Relaxed structures: In2Ga3PAs4

In In2Ga3PAs4, every P atom was replaced by N or Sb. Each began in the structure of In2Ga3PAs4, and the atoms and the lattice relaxed within its symmetry.

In2Ga3PAs4 (R3m), relaxed in r2SCAN (our DFT code):
{"group": "R3m", "cell": {"a": 4.103, "c": 50.378}, "sites": [["As", "3a", 0, 0, 0.1496], ["As", "3a", 0, 0, 0.3466], ["As", "3a", 0, 0, 0.7523], ["As", "3a", 0, 0, 0.9489], ["Ga", "3a", 0, 0, 0.6], ["Ga", "3a", 0, 0, 0.8008], ["Ga", "3a", 0, 0, 0.9976], ["In", "3a", 0, 0, 0.2021], ["In", "3a", 0, 0, 0.3989], ["P", "3a", 0, 0, 0.5532]]}

In2Ga3PAs4 (R3m), relaxed in PBEsol (our DFT code):
{"group": "R3m", "cell": {"a": 4.093, "c": 50.232}, "sites": [["As", "3a", 0, 0, 0.1497], ["As", "3a", 0, 0, 0.3466], ["As", "3a", 0, 0, 0.7523], ["As", "3a", 0, 0, 0.9488], ["Ga", "3a", 0, 0, 0.6], ["Ga", "3a", 0, 0, 0.8009], ["Ga", "3a", 0, 0, 0.9977], ["In", "3a", 0, 0, 0.2021], ["In", "3a", 0, 0, 0.3989], ["P", "3a", 0, 0, 0.5531]]}

In2Ga3PAs4 (R3m), relaxed in SG4 (VASP):
{"group": "R3m", "cell": {"a": 4.088, "c": 50.178}, "sites": [["As", "3a", 0, 0, 0.1497], ["As", "3a", 0, 0, 0.3465], ["As", "3a", 0, 0, 0.7524], ["As", "3a", 0, 0, 0.9488], ["Ga", "3a", 0, 0, 0.5999], ["Ga", "3a", 0, 0, 0.8009], ["Ga", "3a", 0, 0, 0.9976], ["In", "3a", 0, 0, 0.2022], ["In", "3a", 0, 0, 0.3988], ["P", "3a", 0, 0, 0.5532]]}

In2Ga3PAs4 (R3m), relaxed in optB88-vdW (VASP):
{"group": "R3m", "cell": {"a": 4.152, "c": 50.944}, "sites": [["As", "3a", 0, 0, 0.0512], ["As", "3a", 0, 0, 0.2477], ["As", "3a", 0, 0, 0.6534], ["As", "3a", 0, 0, 0.8502], ["Ga", "3a", 0, 0, 0.0024], ["Ga", "3a", 0, 0, 0.1991], ["Ga", "3a", 0, 0, 0.4001], ["In", "3a", 0, 0, 0.6011], ["In", "3a", 0, 0, 0.7978], ["P", "3a", 0, 0, 0.4469]]}

In2Ga3PAs4 (R3m), relaxed in HSE06 (our DFT code):
{"group": "R3m", "cell": {"a": 4.108, "c": 50.452}, "sites": [["As", "3a", 0, 0, 0.0511], ["As", "3a", 0, 0, 0.2478], ["As", "3a", 0, 0, 0.6533], ["As", "3a", 0, 0, 0.8503], ["Ga", "3a", 0, 0, 0.0023], ["Ga", "3a", 0, 0, 0.1992], ["Ga", "3a", 0, 0, 0.4001], ["In", "3a", 0, 0, 0.601], ["In", "3a", 0, 0, 0.7979], ["P", "3a", 0, 0, 0.447]]}

In2Ga3PAs4 (R3m), relaxed in HSEsol (our DFT code):
{"group": "R3m", "cell": {"a": 4.07, "c": 49.964}, "sites": [["As", "3a", 0, 0, 0.1497], ["As", "3a", 0, 0, 0.3467], ["As", "3a", 0, 0, 0.7522], ["As", "3a", 0, 0, 0.9489], ["Ga", "3a", 0, 0, 0.6], ["Ga", "3a", 0, 0, 0.8008], ["Ga", "3a", 0, 0, 0.9977], ["In", "3a", 0, 0, 0.2021], ["In", "3a", 0, 0, 0.3989], ["P", "3a", 0, 0, 0.5531]]}

In2Ga3PAs4 (R3m), relaxed in LDA (CP2K):
{"group": "R3m", "cell": {"a": 4.066, "c": 49.914}, "sites": [["As", "3a", 0, 0, 0.0511], ["As", "3a", 0, 0, 0.2477], ["As", "3a", 0, 0, 0.6534], ["As", "3a", 0, 0, 0.8503], ["Ga", "3a", 0, 0, 0.0023], ["Ga", "3a", 0, 0, 0.1991], ["Ga", "3a", 0, 0, 0.4], ["In", "3a", 0, 0, 0.6011], ["In", "3a", 0, 0, 0.7979], ["P", "3a", 0, 0, 0.4469]]}

In2Ga3NAs4 (R3m), relaxed in r2SCAN (our DFT code):
{"group": "R3m", "cell": {"a": 3.975, "c": 48.844}, "sites": [["As", "3a", 0, 0, 0.1545], ["As", "3a", 0, 0, 0.3447], ["As", "3a", 0, 0, 0.7544], ["As", "3a", 0, 0, 0.9442], ["Ga", "3a", 0, 0, 0.5932], ["Ga", "3a", 0, 0, 0.8042], ["Ga", "3a", 0, 0, 0.9942], ["In", "3a", 0, 0, 0.2088], ["In", "3a", 0, 0, 0.3984], ["N", "3a", 0, 0, 0.5535]]}

In2Ga3NAs4 (R3m), relaxed in PBEsol (our DFT code):
{"group": "R3m", "cell": {"a": 3.963, "c": 48.812}, "sites": [["As", "3a", 0, 0, 0.1546], ["As", "3a", 0, 0, 0.3447], ["As", "3a", 0, 0, 0.7544], ["As", "3a", 0, 0, 0.9442], ["Ga", "3a", 0, 0, 0.5931], ["Ga", "3a", 0, 0, 0.8043], ["Ga", "3a", 0, 0, 0.9941], ["In", "3a", 0, 0, 0.2089], ["In", "3a", 0, 0, 0.3982], ["N", "3a", 0, 0, 0.5533]]}

In2Ga3NAs4 (R3m), relaxed in SG4 (VASP):
{"group": "R3m", "cell": {"a": 3.958, "c": 48.784}, "sites": [["As", "3a", 0, 0, 0.1547], ["As", "3a", 0, 0, 0.3446], ["As", "3a", 0, 0, 0.7545], ["As", "3a", 0, 0, 0.9441], ["Ga", "3a", 0, 0, 0.593], ["Ga", "3a", 0, 0, 0.8044], ["Ga", "3a", 0, 0, 0.994], ["In", "3a", 0, 0, 0.2091], ["In", "3a", 0, 0, 0.3981], ["N", "3a", 0, 0, 0.5533]]}

In2Ga3NAs4 (R3m), relaxed in HSE06 (our DFT code):
{"group": "R3m", "cell": {"a": 3.984, "c": 48.776}, "sites": [["As", "3a", 0, 0, 0.1544], ["As", "3a", 0, 0, 0.3449], ["As", "3a", 0, 0, 0.7542], ["As", "3a", 0, 0, 0.9441], ["Ga", "3a", 0, 0, 0.5932], ["Ga", "3a", 0, 0, 0.8041], ["Ga", "3a", 0, 0, 0.9944], ["In", "3a", 0, 0, 0.2086], ["In", "3a", 0, 0, 0.3987], ["N", "3a", 0, 0, 0.5534]]}

In2Ga3SbAs4 (R3m), relaxed in r2SCAN (our DFT code):
{"group": "R3m", "cell": {"a": 4.193, "c": 51.802}, "sites": [["As", "3a", 0, 0, 0.0474], ["As", "3a", 0, 0, 0.2492], ["As", "3a", 0, 0, 0.652], ["As", "3a", 0, 0, 0.8542], ["Ga", "3a", 0, 0, 0.2019], ["Ga", "3a", 0, 0, 0.3948], ["Ga", "3a", 0, 0, 0.9997], ["In", "3a", 0, 0, 0.601], ["In", "3a", 0, 0, 0.8036], ["Sb", "3a", 0, 0, 0.446]]}

In2Ga3SbAs4 (R3m), relaxed in PBEsol (our DFT code):
{"group": "R3m", "cell": {"a": 4.181, "c": 51.624}, "sites": [["As", "3a", 0, 0, 0.1457], ["As", "3a", 0, 0, 0.3479], ["As", "3a", 0, 0, 0.7508], ["As", "3a", 0, 0, 0.9526], ["Ga", "3a", 0, 0, 0.0004], ["Ga", "3a", 0, 0, 0.6052], ["Ga", "3a", 0, 0, 0.7982], ["In", "3a", 0, 0, 0.1964], ["In", "3a", 0, 0, 0.3989], ["Sb", "3a", 0, 0, 0.554]]}

In2Ga3SbAs4 (R3m), relaxed in SG4 (VASP):
{"group": "R3m", "cell": {"a": 4.174, "c": 51.594}, "sites": [["As", "3a", 0, 0, 0.1457], ["As", "3a", 0, 0, 0.3479], ["As", "3a", 0, 0, 0.7508], ["As", "3a", 0, 0, 0.9526], ["Ga", "3a", 0, 0, 0.0004], ["Ga", "3a", 0, 0, 0.6053], ["Ga", "3a", 0, 0, 0.7982], ["In", "3a", 0, 0, 0.1963], ["In", "3a", 0, 0, 0.3989], ["Sb", "3a", 0, 0, 0.5541]]}

In2Ga3SbAs4 (R3m), relaxed in optB88-vdW (VASP):
{"group": "R3m", "cell": {"a": 4.245, "c": 52.404}, "sites": [["As", "3a", 0, 0, 0.0474], ["As", "3a", 0, 0, 0.2493], ["As", "3a", 0, 0, 0.6521], ["As", "3a", 0, 0, 0.8543], ["Ga", "3a", 0, 0, 0.2019], ["Ga", "3a", 0, 0, 0.3947], ["Ga", "3a", 0, 0, 0.9996], ["In", "3a", 0, 0, 0.6011], ["In", "3a", 0, 0, 0.8037], ["Sb", "3a", 0, 0, 0.4461]]}

In2Ga3SbAs4 (R3m), relaxed in HSE06 (our DFT code):
{"group": "R3m", "cell": {"a": 4.197, "c": 51.883}, "sites": [["As", "3a", 0, 0, 0.1461], ["As", "3a", 0, 0, 0.3481], ["As", "3a", 0, 0, 0.7508], ["As", "3a", 0, 0, 0.9525], ["Ga", "3a", 0, 0, 0.0002], ["Ga", "3a", 0, 0, 0.6047], ["Ga", "3a", 0, 0, 0.7982], ["In", "3a", 0, 0, 0.1967], ["In", "3a", 0, 0, 0.3991], ["Sb", "3a", 0, 0, 0.5537]]}

In2Ga3SbAs4 (R3m), relaxed in HSEsol (our DFT code):
{"group": "R3m", "cell": {"a": 4.154, "c": 51.36}, "sites": [["As", "3a", 0, 0, 0.146], ["As", "3a", 0, 0, 0.3481], ["As", "3a", 0, 0, 0.7508], ["As", "3a", 0, 0, 0.9526], ["Ga", "3a", 0, 0, 0.0002], ["Ga", "3a", 0, 0, 0.6048], ["Ga", "3a", 0, 0, 0.7982], ["In", "3a", 0, 0, 0.1966], ["In", "3a", 0, 0, 0.399], ["Sb", "3a", 0, 0, 0.5538]]}

In2Ga3SbAs4 (R3m), relaxed in LDA (CP2K):
{"group": "R3m", "cell": {"a": 4.153, "c": 51.239}, "sites": [["As", "3a", 0, 0, 0.1458], ["As", "3a", 0, 0, 0.3479], ["As", "3a", 0, 0, 0.7508], ["As", "3a", 0, 0, 0.9525], ["Ga", "3a", 0, 0, 0.0004], ["Ga", "3a", 0, 0, 0.6051], ["Ga", "3a", 0, 0, 0.7982], ["In", "3a", 0, 0, 0.1965], ["In", "3a", 0, 0, 0.3989], ["Sb", "3a", 0, 0, 0.5539]]}
